MoRu2IrO8 (Pm)

This crystal was modelled from Ru3IrO8 (P2/m; itself made from RuO2 by substitution) by replacing 33.3% of the Ru by Mo in an ordered pattern.

The geometry is from r2SCAN (VASP, 520 eV cutoff) under symmetry constraints. Single-point runs followed with MS2 (VASP). Values from the machine-learned potential MACE-MPA-0 follow a separate relaxation.

Computing times, on virtual CPUs of a shared Intel Xeon server
Method | k-points | One run
r2SCAN (VASP) | 8×11×4 | 7.1 min on 16 CPUs
MS2 (VASP) | 8×11×4 | 5.5 min on 16 CPUs
MACE-MPA-0 | n/a | under 1 s on 1 CPU
One run is the wall time to compute the 12-atom cell from scratch, at fixed geometry with those k-points, plus any analysis of its bands, orbitals and charges, which differs between methods.

r2SCAN tends to overstate a metal's moments. r2SCAN often misses the gap of magnetic compounds like this one. The spins were started parallel, and another order may lie lower.

Property | Method and value
Formation energy (eV/atom) | r2SCAN gives −1.386
Spin moment per atom (μB) | r2SCAN gives 0.09, MS2 gives 0.09
Volume per atom (Å³) | r2SCAN gives 10.74, MACE-MPA-0 gives 11.29
Bulk modulus (GPa) | MACE-MPA-0 gives 227

It has no band gap in r2SCAN. r2SCAN in the program GPAW has no result, as it didn't converge within the allowed steps.

At 0 K, MACE-MPA-0 finds no imaginary vibration in a supercell of 48 atoms.

The crystal is monoclinic, Pm (No. 6), with a = 4.535 Å, b = 3.138 Å, c = 9.061 Å, β = 90.3°. Its sites are O 1b (0.808, 1/2, 0.848), 1b (0.186, 1/2, 0.155), 1a (0.689, 0, 0.103), 1a (0.300, 0, 0.903), 1b (0.809, 1/2, 0.346), 1b (0.201, 1/2, 0.654), 1a (0.705, 0, 0.596), 1a (0.308, 0, 0.399); Mo 1a (0.996, 0, 0.747); Ru 1b (0.501, 1/2, 0.491), 1a (0.000, 0, 0.252); Ir 1b (0.497, 1/2, 0.006).